Relaxed structures: WV2Se4Te2

In WV2Se4Te2, the spins of the V atoms were started parallel, alternating in sign from one plane of V to the next, or absent. Indices refer to the conventional cell of the ordered crystal (P3m1). The atoms, the lattice and the sizes of the moments relaxed in each state.

WV2Se4Te2 (P3m1), no spin, relaxed in rev-vdW-DF2 (VASP):
{"group": "P3m1", "cell": {"a": 3.385, "c": 20.164}, "sites": [["Se", "1a", 0, 0, 0.2322], ["Se", "1a", 0, 0, 0.3875], ["Se", "1b", "1/3", "2/3", 0.0793], ["Se", "1b", "1/3", "2/3", 0.9237], ["Te", "1b", "1/3", "2/3", 0.5451], ["Te", "1b", "1/3", "2/3", 0.7329], ["V", "1a", 0, 0, 0.0017], ["V", "1b", "1/3", "2/3", 0.3098], ["W", "1a", 0, 0, 0.6391]]}
